Relaxed structures: WMo3S5Se3

In WMo3S5Se3, one Mo atom in 6 (site 1 of 3) was replaced by Cr, Sb or Re. All runs used one cell of 24 atoms, in which the atoms and the lattice relaxed.

WMo3S5Se3 (Cm), relaxed in PBE+D3(BJ):
{"group": "Cm", "cell": {"a": 25.306, "b": 3.198, "c": 5.535, "beta": 102.61}, "sites": [["Mo", "2a", 0.1221, 0, 0.4557], ["Mo", "2a", 0.1222, 0.5, 0.9553], ["Mo", "2a", 0.3743, 0.5, 0.5444], ["S", "2a", 0.0599, 0, 0.7274], ["S", "2a", 0.06, 0.5, 0.2262], ["S", "2a", 0.311, 0, 0.6438], ["S", "2a", 0.3122, 0.5, 0.1457], ["S", "2a", 0.4373, 0, 0.7705], ["Se", "2a", 0.1916, 0.5, 0.3583], ["Se", "2a", 0.1917, 0, 0.8582], ["Se", "2a", 0.4439, 0.5, 0.2775], ["W", "2a", 0.3742, 0, 0.0369]]}

Cr substituting for Mo (site 1 of 3) in WMo3S5Se3 (Cm), 1 in 6, relaxed in PBE+D3(BJ) (doubtful):
24
Lattice="-1.1116 -3.1856 5.4 1.1107 -3.1856 -5.4002 12.6226 -1.591 -0.1958" pbc="T T T"
S 11.865 -4.777 -4.053
S 5.489 -4.779 -3.546
Mo 3.777 -3.185 -2.983
Cr 10.039 -4.777 -2.616
Se 8.228 -3.227 -2.076
Se 1.719 -3.186 -1.515
S 11.323 -6.314 -1.443
S 11.324 -3.24 -1.443
S 4.911 -6.373 -0.857
S 4.913 -3.184 -0.856
W 3.219 -4.778 -0.244
W 3.217 -1.593 -0.244
Mo 9.494 -6.362 0.093
Mo 9.495 -3.192 0.093
Se 7.619 -4.777 0.639
Se 7.655 -1.591 0.698
S 1.319 -4.779 1.219
S 1.318 -1.591 1.219
S 10.832 -4.777 1.296
S 4.381 -4.777 1.857
Mo 2.662 -3.185 2.417
Mo 8.944 -4.777 2.778
Se 7.117 -3.141 3.325
Se 0.603 -3.184 3.888

Sb substituting for Mo (site 1 of 3) in WMo3S5Se3 (Cm), 1 in 6, spin-polarized, relaxed in PBE+D3(BJ):
24
Lattice="-1.1512 -3.2761 5.5526 1.151 -3.2725 -5.5505 12.5495 -1.6364 -0.3097" pbc="T T T"
S 11.971 -4.909 -4.419
S 5.469 -4.91 -3.696
Mo 3.775 -3.273 -3.109
Sb 10.094 -4.91 -2.753
Se 8.107 -3.19 -2.138
Se 1.734 -3.274 -1.577
S 11.343 -6.658 -1.443
S 11.344 -3.164 -1.446
S 4.86 -6.549 -0.926
S 4.86 -3.274 -0.927
W 3.192 -4.912 -0.281
W 3.192 -1.637 -0.282
Mo 9.427 -6.571 0.009
Mo 9.427 -3.247 0.004
Se 7.555 -1.636 0.492
Se 7.603 -4.909 0.603
S 1.312 -4.912 1.229
S 10.682 -4.909 1.238
S 1.312 -1.638 1.228
S 4.32 -4.912 1.856
Mo 2.625 -3.276 2.443
Mo 8.847 -4.913 2.815
Se 6.956 -3.361 3.417
Se 0.583 -3.276 3.973

Re substituting for Mo (site 1 of 3) in WMo3S5Se3 (Cm), 1 in 6, relaxed in PBE+D3(BJ):
24
Lattice="-1.1139 -3.1824 5.3947 1.1145 -3.1821 -5.3944 12.6337 -1.5922 -0.2004" pbc="T T T"
S 11.935 -4.775 -4.089
S 5.51 -4.774 -3.544
Mo 3.791 -3.182 -2.984
Re 10.064 -4.774 -2.622
Se 8.167 -3.184 -2.062
Se 1.729 -3.183 -1.519
S 11.369 -6.351 -1.403
S 11.369 -3.198 -1.403
S 4.927 -6.365 -0.857
S 4.927 -3.182 -0.856
W 3.229 -4.774 -0.246
W 3.23 -1.592 -0.247
Mo 9.493 -6.358 0.103
Mo 9.492 -3.188 0.097
Se 7.598 -4.771 0.635
Se 7.601 -1.594 0.63
S 1.328 -4.774 1.213
S 1.327 -1.591 1.212
S 10.835 -4.772 1.299
S 4.398 -4.773 1.852
Mo 2.677 -3.183 2.41
Mo 8.944 -4.776 2.772
Se 7.055 -3.183 3.332
Se 0.613 -3.183 3.876
